Relaxed structures: ZrCo2P2

In ZrCo2P2, a fraction x of the Zr atoms was replaced by Ti. Every composition used one cell of 15 atoms with 3 of these sites, and the atoms and the lattice relaxed.

ZrCo2P2 (Fmmm), spin-polarized, relaxed in r2SCAN (VASP):
{"group": "Fmmm", "cell": {"a": 5.227, "b": 5.229, "c": 9.253}, "sites": [["Co", "8f", 0.25, 0.25, 0.25], ["P", "8i", 0, 0, 0.3773], ["Zr", "4a", 0, 0, 0]]}

ZrCo2P2 (started in Fmmm), spin-polarized, relaxed in PBEsol (VASP) (doubtful: it relaxed to a cell whose proportions differ from the given one's by over 8%):
{"group": "I4/mmm", "cell": {"a": 3.66, "c": 9.281}, "sites": [["Co", "4d", 0, 0.5, 0.25], ["P", "4e", 0, 0, 0.3784], ["Zr", "2a", 0, 0, 0]]}

Zr2TiCo6P6 (Fmmm), spin-polarized, relaxed in PBEsol (VASP) (doubtful: it relaxed to a cell whose proportions differ from the given one's by over 8%):
{"group": "Fmmm", "cell": {"a": 5.143, "b": 9.247, "c": 15.416}, "sites": [["Co", "8f", 0.25, 0.25, 0.25], ["Co", "16j", 0.25, 0.25, 0.0825], ["P", "8h", 0, 0.1195, 0.5], ["P", "16m", 0, 0.121, 0.1652], ["Ti", "4a", 0, 0, 0], ["Zr", "8i", 0, 0, 0.3332]]}

ZrTi2Co6P6 (Fmmm), spin-polarized, relaxed in PBEsol (VASP) (doubtful: it relaxed to a cell whose proportions differ from the given one's by over 8%):
{"group": "Fmmm", "cell": {"a": 5.101, "b": 9.221, "c": 15.289}, "sites": [["Co", "8f", 0.25, 0.25, 0.25], ["Co", "16j", 0.25, 0.25, 0.0842], ["P", "8h", 0, 0.1203, 0.5], ["P", "16m", 0, 0.1187, 0.1683], ["Ti", "8i", 0, 0, 0.333], ["Zr", "4a", 0, 0, 0]]}

TiCo2P2 (I4/mmm), spin-polarized, relaxed in r2SCAN (VASP):
{"group": "I4/mmm", "cell": {"a": 3.615, "c": 9.128}, "sites": [["Co", "4d", 0, 0.5, 0.25], ["P", "4e", 0, 0, 0.3808], ["Ti", "2a", 0, 0, 0]]}
